Relaxed structures: Ca2FeSbO6

In Ca2FeSbO6, one Fe atom in 4 was replaced by Mn or Co. All runs used one cell of 40 atoms, in which the atoms and the lattice relaxed.

Mn substituting for Fe in Ca2FeSbO6 (P21/c), 1 in 4, spin-polarized, not the ground state, relaxed in HSE06:
{"group": "P-1", "cell": {"a": 7.766, "b": 7.809, "c": 9.388, "alpha": 113.79, "beta": 113.8, "gamma": 91.39}, "sites": [["Ca", "2i", 0.144, 0.0962, 0.2513], ["Ca", "2i", 0.1571, 0.6071, 0.2533], ["Ca", "2i", 0.345, 0.8933, 0.7501], ["Ca", "2i", 0.354, 0.4044, 0.7489], ["Fe", "1g", 0, 0.5, 0.5], ["Fe", "2i", 0.2497, 0.25, 0.0005], ["Mn", "1f", 0.5, 0, 0.5], ["O", "2i", 0.0227, 0.2252, 0.455], ["O", "2i", 0.0272, 0.7303, 0.05], ["O", "2i", 0.0958, 0.5689, 0.7539], ["O", "2i", 0.1833, 0.1535, 0.7489], ["O", "2i", 0.1836, 0.9722, 0.9579], ["O", "2i", 0.2205, 0.9304, 0.4525], ["O", "2i", 0.2766, 0.5707, 0.5465], ["O", "2i", 0.3164, 0.343, 0.2503], ["O", "2i", 0.3196, 0.5293, 0.0491], ["O", "2i", 0.4087, 0.9351, 0.2574], ["O", "2i", 0.4754, 0.7745, 0.9581], ["O", "2i", 0.4769, 0.2818, 0.5481], ["Sb", "1b", 0, 0, 0.5], ["Sb", "1h", 0.5, 0.5, 0.5], ["Sb", "2i", 0.2506, 0.75, 0.0028]]}

Mn substituting for Fe in Ca2FeSbO6 (P21/c), 1 in 4, spin-polarized, not the ground state, relaxed in PBEsol:
{"group": "P-1", "cell": {"a": 7.741, "b": 7.744, "c": 9.385, "alpha": 113.38, "beta": 113.49, "gamma": 91.55}, "sites": [["Ca", "2i", 0.1414, 0.5881, 0.2457], ["Ca", "2i", 0.1564, 0.1063, 0.2483], ["Ca", "2i", 0.3419, 0.3957, 0.7498], ["Ca", "2i", 0.3558, 0.9068, 0.7499], ["Fe", "1g", 0, 0.5, 0.5], ["Fe", "2i", 0.2501, 0.2488, 0.9989], ["Mn", "1f", 0.5, 0, 0.5], ["O", "2i", 0.0149, 0.7266, 0.445], ["O", "2i", 0.0173, 0.2228, 0.0425], ["O", "2i", 0.0933, 0.0586, 0.7472], ["O", "2i", 0.1799, 0.4807, 0.9583], ["O", "2i", 0.1891, 0.6592, 0.7529], ["O", "2i", 0.2259, 0.4311, 0.4491], ["O", "2i", 0.2844, 0.0705, 0.5496], ["O", "2i", 0.3177, 0.8482, 0.2606], ["O", "2i", 0.3238, 0.0261, 0.0533], ["O", "2i", 0.4096, 0.4349, 0.2521], ["O", "2i", 0.4753, 0.2707, 0.9462], ["O", "2i", 0.479, 0.781, 0.5479], ["Sb", "1b", 0, 0, 0.5], ["Sb", "1h", 0.5, 0.5, 0.5], ["Sb", "2i", 0.2533, 0.7523, 0.0031]]}

Mn substituting for Fe in Ca2FeSbO6 (P21/c), 1 in 4, spin-polarized, not the ground state, relaxed in r2SCAN:
{"group": "P-1", "cell": {"a": 7.78, "b": 7.814, "c": 9.4, "alpha": 113.78, "beta": 113.81, "gamma": 91.44}, "sites": [["Ca", "2i", 0.1443, 0.0952, 0.2513], ["Ca", "2i", 0.1578, 0.6064, 0.253], ["Ca", "2i", 0.3439, 0.8937, 0.7502], ["Ca", "2i", 0.3536, 0.4055, 0.7489], ["Fe", "1g", 0, 0.5, 0.5], ["Fe", "2i", 0.2498, 0.2501, 0.0005], ["Mn", "1f", 0.5, 0, 0.5], ["O", "2i", 0.0229, 0.2255, 0.4542], ["O", "2i", 0.0268, 0.7297, 0.0503], ["O", "2i", 0.095, 0.5681, 0.7534], ["O", "2i", 0.1825, 0.9724, 0.9573], ["O", "2i", 0.1843, 0.1544, 0.7495], ["O", "2i", 0.2201, 0.9292, 0.4517], ["O", "2i", 0.2767, 0.5715, 0.5471], ["O", "2i", 0.3156, 0.3423, 0.2499], ["O", "2i", 0.3206, 0.5291, 0.0496], ["O", "2i", 0.4093, 0.9363, 0.2574], ["O", "2i", 0.4755, 0.7749, 0.9574], ["O", "2i", 0.4766, 0.2809, 0.5486], ["Sb", "1b", 0, 0, 0.5], ["Sb", "1h", 0.5, 0.5, 0.5], ["Sb", "2i", 0.2505, 0.7499, 0.0028]]}

Co substituting for Fe in Ca2FeSbO6 (P21/c), 1 in 4, spin-polarized, not the ground state, relaxed in HSE06:
{"group": "P-1", "cell": {"a": 7.721, "b": 7.768, "c": 9.422, "alpha": 113.61, "beta": 113.37, "gamma": 91.38}, "sites": [["Ca", "2i", 0.095, 0.6423, 0.2488], ["Ca", "2i", 0.1068, 0.1545, 0.2498], ["Ca", "2i", 0.3939, 0.3441, 0.7484], ["Ca", "2i", 0.4069, 0.8576, 0.7498], ["Co", "1f", 0.5, 0, 0.5], ["Fe", "1g", 0, 0.5, 0.5], ["Fe", "2i", 0.2511, 0.2507, 0.0005], ["O", "2i", 0.0216, 0.3178, 0.0456], ["O", "2i", 0.0661, 0.2695, 0.5453], ["O", "2i", 0.0663, 0.0922, 0.7461], ["O", "2i", 0.1577, 0.6845, 0.7526], ["O", "2i", 0.2278, 0.0188, 0.0463], ["O", "2i", 0.2299, 0.5216, 0.4525], ["O", "2i", 0.2713, 0.4804, 0.9517], ["O", "2i", 0.2741, 0.98, 0.5455], ["O", "2i", 0.3423, 0.813, 0.2461], ["O", "2i", 0.4311, 0.2295, 0.4531], ["O", "2i", 0.4349, 0.4065, 0.2524], ["O", "2i", 0.4782, 0.1814, 0.9534], ["Sb", "1b", 0, 0, 0.5], ["Sb", "1h", 0.5, 0.5, 0.5], ["Sb", "2i", 0.2501, 0.7499, 0.9999]]}

Co substituting for Fe in Ca2FeSbO6 (P21/c), 1 in 4, spin-polarized, not the ground state, relaxed in PBEsol:
{"group": "P-1", "cell": {"a": 7.719, "b": 7.769, "c": 9.397, "alpha": 113.5, "beta": 113.23, "gamma": 91.63}, "sites": [["Ca", "2i", 0.0924, 0.644, 0.2495], ["Ca", "2i", 0.1055, 0.1575, 0.2502], ["Ca", "2i", 0.3944, 0.3404, 0.7472], ["Ca", "2i", 0.4101, 0.8567, 0.7491], ["Co", "1f", 0.5, 0, 0.5], ["Fe", "1g", 0, 0.5, 0.5], ["Fe", "2i", 0.251, 0.2508, 0.0005], ["O", "2i", 0.0258, 0.3208, 0.049], ["O", "2i", 0.0629, 0.0927, 0.7486], ["O", "2i", 0.0699, 0.2731, 0.5474], ["O", "2i", 0.1587, 0.6874, 0.751], ["O", "2i", 0.2269, 0.5233, 0.451], ["O", "2i", 0.2276, 0.0218, 0.0486], ["O", "2i", 0.2711, 0.4773, 0.9488], ["O", "2i", 0.2751, 0.9796, 0.5493], ["O", "2i", 0.3417, 0.8094, 0.2475], ["O", "2i", 0.4266, 0.2271, 0.4498], ["O", "2i", 0.4369, 0.4069, 0.25], ["O", "2i", 0.4739, 0.1786, 0.9506], ["Sb", "1b", 0, 0, 0.5], ["Sb", "1h", 0.5, 0.5, 0.5], ["Sb", "2i", 0.2502, 0.7499, 0]]}

Co substituting for Fe in Ca2FeSbO6 (P21/c), 1 in 4, spin-polarized, not the ground state, relaxed in r2SCAN:
{"group": "P-1", "cell": {"a": 7.732, "b": 7.78, "c": 9.424, "alpha": 113.56, "beta": 113.31, "gamma": 91.5}, "sites": [["Ca", "2i", 0.0935, 0.6428, 0.2486], ["Ca", "2i", 0.1059, 0.1557, 0.2496], ["Ca", "2i", 0.3945, 0.3431, 0.7483], ["Ca", "2i", 0.4082, 0.857, 0.7497], ["Co", "1f", 0.5, 0, 0.5], ["Fe", "1g", 0, 0.5, 0.5], ["Fe", "2i", 0.2511, 0.2507, 0.0006], ["O", "2i", 0.0224, 0.3191, 0.0463], ["O", "2i", 0.0655, 0.092, 0.7466], ["O", "2i", 0.0675, 0.2703, 0.5458], ["O", "2i", 0.1583, 0.6849, 0.7521], ["O", "2i", 0.227, 0.0193, 0.0467], ["O", "2i", 0.2294, 0.5228, 0.452], ["O", "2i", 0.2721, 0.4799, 0.9512], ["O", "2i", 0.2745, 0.9799, 0.5463], ["O", "2i", 0.3418, 0.8121, 0.2466], ["O", "2i", 0.4292, 0.2288, 0.4521], ["O", "2i", 0.4353, 0.4066, 0.2517], ["O", "2i", 0.4771, 0.18, 0.9524], ["Sb", "1b", 0, 0, 0.5], ["Sb", "1h", 0.5, 0.5, 0.5], ["Sb", "2i", 0.2502, 0.75, 0]]}
